Relaxed structures: BeCd3Zn2Te6

One point defect at a time was put into BeCd3Zn2Te6: Zn vacancy (site 2 of 2); Cd-on-Te antisite (site 4 of 6); Li interstitial. The perfect cell has 24 atoms. Its lattice was held, and the atoms relaxed.

BeCd3Zn2Te6 (P1), relaxed in PBEsol:
24
Lattice="0.0026 -4.3431 7.1943 -0.0008 -4.3431 -7.1943 11.4222 2.1691 0.0027" pbc="T T T"
Te 8.96 -2.174 -6.405
Be 5.03 -4.345 -3.569
Cd 1.385 -2.173 -3.628
Cd 8.773 -2.172 -3.617
Te 6.087 -2.173 -2.83
Te 2.81 -4.344 -2.61
Te 10.2 -4.343 -2.631
Te 10.199 0 -2.631
Cd 6.272 -6.516 -0.023
Zn 2.585 -4.344 0.026
Zn 10.201 -4.345 -0.02
Cd 6.271 -2.173 -0.023
Zn 2.584 0 0.026
Zn 10.2 -0.002 -0.02
Te 1.285 -6.515 0.775
Te 1.284 -2.172 0.775
Te 8.961 -2.174 0.789
Te 4.954 -4.345 1.167
Te 4.953 -0.002 1.167
Be 5.032 -4.345 3.626
Cd 1.387 -2.173 3.567
Cd 8.774 -2.172 3.577
Te 6.088 -2.173 4.364
Te 2.812 -4.344 4.584

A neutral Zn vacancy (site 2 of 2) in BeCd3Zn2Te6 (P1), 24-atom cell, relaxed in PBEsol:
23
Lattice="0.0026 -4.3431 7.1943 -0.0008 -4.3431 -7.1943 11.4222 2.1691 0.0027" pbc="T T T"
Cd 8.818 -2.279 -3.715
Cd 1.366 -2.172 -3.695
Be 5.024 -4.362 -3.562
Te 6.103 -2.181 -2.825
Te 2.778 -4.352 -2.599
Te 10.162 -0.003 -2.648
Te 10.127 -4.343 -2.361
Cd 6.39 -6.522 0.009
Cd 6.378 -2.155 0.008
Zn 10.126 0.001 -0.005
Zn 2.555 -4.398 0.063
Zn 2.55 0.068 0.063
Te 1.14 -6.51 0.728
Te 9.095 -6.383 0.71
Te 9.086 -2.302 0.706
Te 1.267 -2.169 0.793
Te 4.971 -4.347 1.151
Te 4.967 0.006 1.161
Cd 8.828 -2.077 3.481
Be 5.027 -4.353 3.617
Cd 1.231 -2.172 3.611
Te 6.116 -2.182 4.366
Te 2.783 -4.333 4.591

A neutral Cd-on-Te antisite (site 4 of 6) in BeCd3Zn2Te6 (P1), 24-atom cell, relaxed in PBEsol:
24
Lattice="0.0026 -4.3431 7.1943 -0.0008 -4.3431 -7.1943 11.4222 2.1691 0.0027" pbc="T T T"
Te 8.936 -2.191 -6.424
Cd 4.81 -4.34 -5.66
Cd 1.344 -2.217 -3.604
Cd 8.777 -2.187 -3.639
Be 4.969 -4.347 -3.256
Te 6.055 -2.177 -2.925
Te 10.189 -4.349 -2.609
Te 10.166 0.003 -2.615
Te 2.741 -4.344 -2.48
Cd 6.201 -6.846 -0.142
Cd 6.236 -1.859 -0.109
Zn 2.637 0.025 -0.128
Zn 10.21 -4.358 0.011
Zn 10.267 0.024 0.013
Zn 2.648 -4.345 0.156
Te 1.351 -6.557 0.8
Te 1.386 -2.116 0.797
Te 8.989 -2.146 0.763
Te 5.121 -4.356 1.008
Be 5.029 -4.355 3.449
Cd 8.781 -2.161 3.54
Cd 1.363 -2.133 3.586
Te 6.057 -2.179 4.247
Te 2.823 -4.349 4.461

A neutral Li interstitial in BeCd3Zn2Te6 (P1), 24-atom cell, relaxed in PBEsol:
25
Lattice="0.0026 -4.3431 7.1943 -0.0008 -4.3431 -7.1943 11.4222 2.1691 0.0027" pbc="T T T"
Cd 8.78 -2.134 -3.676
Cd 1.399 -2.178 -3.646
Be 5.02 -4.351 -3.533
Te 6.09 -2.193 -2.821
Te 10.204 -4.346 -2.694
Te 2.808 -4.338 -2.595
Te 10.212 -0.001 -2.649
Li 7.701 -4.35 -1.339
Cd 6.181 -6.572 0.046
Zn 2.574 -4.32 0.034
Zn 10.278 -4.343 -0.035
Cd 6.193 -2.106 0.024
Zn 2.534 -0.02 0.005
Zn 10.167 -0.002 -0.032
Te 8.937 -6.492 0.724
Te 8.938 -2.198 0.727
Te 1.313 -6.51 0.762
Te 1.248 -2.175 0.756
Te 4.943 -4.33 1.194
Te 4.875 -0.007 1.222
Cd 1.462 -2.176 3.53
Cd 8.779 -2.215 3.519
Be 5.039 -4.339 3.633
Te 6.093 -2.156 4.386
Te 2.832 -4.358 4.575
